Relaxed structures: TiO2

Shear strain was applied to TiO2 between [010] and [001]. The strain is the decrease of the right angle between them, in hundredths of a radian. Only the atoms relaxed in the strained cells.

TiO2 (Pbca), +1.8% shear strain between [010] and [001], relaxed in r2SCAN (VASP):
{"group": "P2_1/c", "cell": {"a": 5.459, "b": 5.152, "c": 9.194, "beta": 91.03}, "sites": [["O", "4e", 0.1103, 0.0352, 0.73], ["O", "4e", 0.1488, 0.6824, 0.5103], ["O", "4e", 0.3502, 0.1827, 0.5103], ["O", "4e", 0.3899, 0.5354, 0.7306], ["Ti", "4e", 0.0979, 0.1373, 0.1315], ["Ti", "4e", 0.4031, 0.6385, 0.1264]]}

TiO2 (Pbca), +1.8% shear strain between [010] and [001], relaxed in PBE (Quantum ESPRESSO):
{"group": "P2_1/c", "cell": {"a": 5.507, "b": 5.172, "c": 9.262, "beta": 91.03}, "sites": [["O", "4e", 0.1084, 0.0369, 0.7299], ["O", "4e", 0.1476, 0.6834, 0.5103], ["O", "4e", 0.3514, 0.183, 0.5101], ["O", "4e", 0.3918, 0.5355, 0.7298], ["Ti", "4e", 0.0927, 0.1358, 0.132], ["Ti", "4e", 0.4085, 0.6391, 0.1261]]}

TiO2 (Pbca), +1.8% shear strain between [010] and [001], relaxed in LDA (SIESTA):
{"group": "P2_1/c", "cell": {"a": 5.405, "b": 5.082, "c": 9.104, "beta": 91.03}, "sites": [["O", "4e", 0.111, 0.0343, 0.7305], ["O", "4e", 0.148, 0.6852, 0.5105], ["O", "4e", 0.3507, 0.1857, 0.5106], ["O", "4e", 0.3898, 0.5353, 0.7309], ["Ti", "4e", 0.0975, 0.1382, 0.1316], ["Ti", "4e", 0.4039, 0.6395, 0.1263]]}

TiO2 (Pbca), +3.6% shear strain between [010] and [001], relaxed in r2SCAN (VASP):
{"group": "P2_1/c", "cell": {"a": 5.46, "b": 5.152, "c": 9.195, "beta": 92.06}, "sites": [["O", "4e", 0.1102, 0.0353, 0.7298], ["O", "4e", 0.148, 0.6823, 0.5103], ["O", "4e", 0.3499, 0.1827, 0.5102], ["O", "4e", 0.3904, 0.5357, 0.7308], ["Ti", "4e", 0.0978, 0.1362, 0.1342], ["Ti", "4e", 0.4042, 0.6388, 0.124]]}

TiO2 (Pbca), +3.6% shear strain between [010] and [001], relaxed in PBE (Quantum ESPRESSO):
{"group": "P2_1/c", "cell": {"a": 5.508, "b": 5.172, "c": 9.263, "beta": 92.06}, "sites": [["O", "4e", 0.1083, 0.038, 0.73], ["O", "4e", 0.1468, 0.6836, 0.5106], ["O", "4e", 0.3512, 0.1828, 0.51], ["O", "4e", 0.3921, 0.5352, 0.7299], ["Ti", "4e", 0.0929, 0.1335, 0.135], ["Ti", "4e", 0.4094, 0.6399, 0.1233]]}

TiO2 (Pbca), +3.6% shear strain between [010] and [001], relaxed in LDA (SIESTA):
{"group": "P2_1/c", "cell": {"a": 5.405, "b": 5.082, "c": 9.105, "beta": 92.06}, "sites": [["O", "4e", 0.1111, 0.0341, 0.7303], ["O", "4e", 0.1468, 0.6851, 0.5107], ["O", "4e", 0.3504, 0.1859, 0.5106], ["O", "4e", 0.3903, 0.536, 0.7312], ["Ti", "4e", 0.0978, 0.1372, 0.1342], ["Ti", "4e", 0.4049, 0.6399, 0.1238]]}

TiO2 (Pbca), +5.4% shear strain between [010] and [001], relaxed in r2SCAN (VASP):
{"group": "P2_1/c", "cell": {"a": 5.461, "b": 5.152, "c": 9.197, "beta": 93.09}, "sites": [["O", "4e", 0.11, 0.0358, 0.7297], ["O", "4e", 0.1471, 0.6823, 0.5105], ["O", "4e", 0.3497, 0.1828, 0.51], ["O", "4e", 0.3911, 0.5362, 0.731], ["Ti", "4e", 0.0975, 0.1346, 0.1368], ["Ti", "4e", 0.4054, 0.6389, 0.1217]]}

TiO2 (Pbca), +5.4% shear strain between [010] and [001], relaxed in PBE (Quantum ESPRESSO):
{"group": "P2_1/c", "cell": {"a": 5.509, "b": 5.172, "c": 9.265, "beta": 93.09}, "sites": [["O", "4e", 0.1082, 0.0394, 0.7302], ["O", "4e", 0.1456, 0.684, 0.5109], ["O", "4e", 0.3513, 0.1827, 0.5098], ["O", "4e", 0.3926, 0.5352, 0.73], ["Ti", "4e", 0.0928, 0.1307, 0.1379], ["Ti", "4e", 0.4102, 0.6401, 0.1208]]}

TiO2 (Pbca), +5.4% shear strain between [010] and [001], relaxed in LDA (SIESTA):
{"group": "P2_1/c", "cell": {"a": 5.407, "b": 5.082, "c": 9.107, "beta": 93.09}, "sites": [["O", "4e", 0.1112, 0.0341, 0.7302], ["O", "4e", 0.1454, 0.6851, 0.511], ["O", "4e", 0.3502, 0.1861, 0.5106], ["O", "4e", 0.3912, 0.5367, 0.7313], ["Ti", "4e", 0.0978, 0.1359, 0.1369], ["Ti", "4e", 0.4061, 0.64, 0.1215]]}
